Relaxed structures: B2CTe

The amount of Sb in a sheet of B2CTe was varied, by putting it in place of one Te atom in cells of 64, 36 and 16 atoms. In each cell the atoms and the in-plane lattice relaxed.

A sheet of B2CTe, relaxed in PBEsol (GPAW):
4
Lattice="3.0566 0 0 -1.5283 2.6471 0 0 0 16.1008" pbc="T T F"
B 0 1.765 6.523
C 1.528 0.882 6.651
B 1.528 0.882 8.246
Te 0 1.765 9.584

Sb substituting for Te in a sheet of B2CTe, 11.1% Sb, relaxed in PBEsol (GPAW):
36
Lattice="9.1156 0 0 -4.5578 7.8943 0 0 0 16.1008" pbc="T T F"
B 3.035 1.756 6.52
B 6.081 1.756 6.52
B -1.518 4.382 6.52
B 1.518 4.382 6.52
B 4.558 4.386 6.518
B -3.042 7.02 6.52
B 0 7.017 6.496
B 3.042 7.02 6.52
C 4.558 0.875 6.624
B 0 1.754 6.559
C 3.038 3.508 6.644
C 6.078 3.508 6.644
C -1.518 6.141 6.624
C 1.518 6.141 6.624
C 4.558 6.141 6.644
C 1.523 0.875 6.661
C 7.593 0.875 6.661
C 0 3.512 6.661
B 1.466 0.908 8.246
B 4.558 0.881 8.209
B 7.65 0.908 8.246
B 0 3.447 8.246
B 3.04 3.509 8.235
B 6.076 3.509 8.235
B -1.522 6.138 8.209
B 1.522 6.138 8.209
B 4.558 6.138 8.235
Te 0 7.017 9.54
Te 3.024 1.753 9.592
Te 6.091 1.753 9.592
Te -1.511 4.374 9.592
Te 1.511 4.374 9.592
Te 4.558 4.386 9.586
Te -3.045 7.03 9.592
Te 3.045 7.03 9.592
Sb 0 1.754 9.8

Sb substituting for Te in a sheet of B2CTe, 25% Sb, relaxed in PBEsol (GPAW):
16
Lattice="6.0825 0 0 -3.0412 5.2676 0 0 0 16.1008" pbc="T T F"
B 0 1.756 6.545
B 3.041 1.757 6.518
B -1.522 4.389 6.518
B 1.522 4.389 6.518
C 1.526 0.875 6.647
C 4.557 0.875 6.647
C 0 3.518 6.647
C 3.041 3.512 6.638
B 1.469 0.908 8.232
B 4.614 0.908 8.232
B 0 3.452 8.232
B 3.041 3.512 8.236
Te 3.041 1.754 9.548
Te -1.519 4.39 9.548
Te 1.519 4.39 9.548
Sb 0 1.756 9.753
